Computed properties of Hf2FeIr2CuGa2 (P-4m2)

The starting structure is a calculated one from the Open Quantum Materials Database.

The geometry is from PBEsol (our DFT code, 420 eV cutoff) under symmetry constraints. Single-point runs followed with TM (VASP). Values from the machine-learned potential MACE-MPA-0 and the hybrid HSEsol (our DFT code) follow a separate relaxation.

Computing times, on virtual CPUs of a shared AMD EPYC server
Method | k-points | One run
PBEsol (our DFT code) | 8×8×6 | 61 s on 2 CPUs
TM (VASP) | 8×8×6 | not given
r2SCAN (VASP) | 8×8×6 | not given
HSEsol (our DFT code) | 8×8×6 | 80 s on 16 CPUs
HSE06 (our DFT code) | 8×8×6 | 90 s on 16 CPUs
MACE-MPA-0 | n/a | under 1 s on 1 CPU
PBEsol+DMFT (w2dynamics) | 8×8×6 | not given
One run is the wall time to compute the 8-atom cell from scratch, at fixed geometry with those k-points, plus any analysis of its bands, orbitals and charges, which differs between methods. DMFT's k-points and times are for primitive cells, which can have fewer atoms, and one run covers its bands and all the iterations of its loop.

PBEsol: This metal's shear constants change too much with the k-mesh or smearing to give. HSEsol tends to make a metal's bands too wide and its moments too large, so a GGA is often nearer to measurement. TM is Tao and Mo's meta-GGA, which comes from an expansion of the density matrix. HSEsol is HSE06's screened hybrid on PBEsol in place of PBE. The density of states is a broadened average over interpolated bands, and can be 20% or more from the value at the Fermi level itself. Bulk Hf2FeIr2CuGa2 was computed with parallel spins. At its relaxed geometry under PBEsol, the lower of two antiparallel starts ends within 15 meV per magnetic atom, so the true order is left open.

{"space_group": "P-4m2 (No. 115)", "abc_angstrom": [4.326, 4.326, 6.293], "angles": [90, 90, 90], "sites": [["Fe", "1a", 0, 0, 0], ["Cu", "1c", 0.5, 0.5, 0.5], ["Ga", "2g", 0.5, 0, 0.2479], ["Hf", "2g", 0, 0.5, 0.2466], ["Ir", "1b", 0.5, 0.5, 0], ["Ir", "1d", 0, 0, 0.5]]}

Property | Method and value
Formation energy (eV/atom) | PBEsol gives −0.553, MACE-MPA-0 gives −0.565
Bulk modulus (GPa) | MACE-MPA-0 gives 172
Density of states within 0.4 eV of E_F (states/eV per atom) | PBEsol gives 0.48, TM gives 0.43, HSEsol gives 0.28

At 0 K, MACE-MPA-0 finds no imaginary vibration in a supercell of 64 atoms.